Crystal record: Sc2Ir3RuAs4 (C222)

This crystal was modelled from ScRu2P2 (I4/mmm) by replacing P by As, then replacing 75% of the Ru by Ir in an ordered pattern.

Method
The geometry is from r2SCAN (VASP, 450 eV cutoff) under symmetry constraints. Values from PBEsol (GPAW) follow a separate relaxation.

Computing times, on virtual CPUs of a shared Intel Xeon server
Method | k-points | One run
r2SCAN (VASP) | 7×7×6 | not given
r2SCAN (GPAW) | 7×7×6 | 7.3 min on 8 CPUs
PBEsol (GPAW) | 7×7×6 | 5.1 min on 4 CPUs
M11-L (VASP) | 7×7×6 | not given
One run is the wall time to compute the 10-atom cell from scratch, at fixed geometry with those k-points, plus any analysis of its bands, orbitals and charges, which differs between methods.

A machine-learned potential finds that this structure, once disturbed, distorts and gains at least 83 meV per atom. The density of states is a broadened average over interpolated bands, and can be 20% or more from the value at the Fermi level itself.

Structure
{"space_group": "C222 (No. 21)", "abc_angstrom": [5.736, 10.254, 5.737], "angles": [90, 90, 90], "sites": [["As", "8l", 0.2549, 0.1326, 0.2548], ["Sc", "4k", 0.25, 0.75, 0.2473], ["Ir", "2b", 0, 0.5, 0], ["Ir", "2d", 0, 0, 0.5], ["Ir", "2a", 0, 0, 0], ["Ru", "2c", 0, 0.5, 0.5]]}

Properties
Property | r2SCAN | PBEsol
Formation energy (eV/atom) | −0.509 | −0.437
Volume per atom (Å³) | 16.87 | 16.66
Density of states within 0.4 eV of E_F (states/eV per atom) | 0.50 | 0.52

It has no band gap in r2SCAN, and the states at the Fermi level are mainly Ir d and Sc d. The machine-learned potential SevenNet-0 has no result, as it relaxes the crystal to another structure.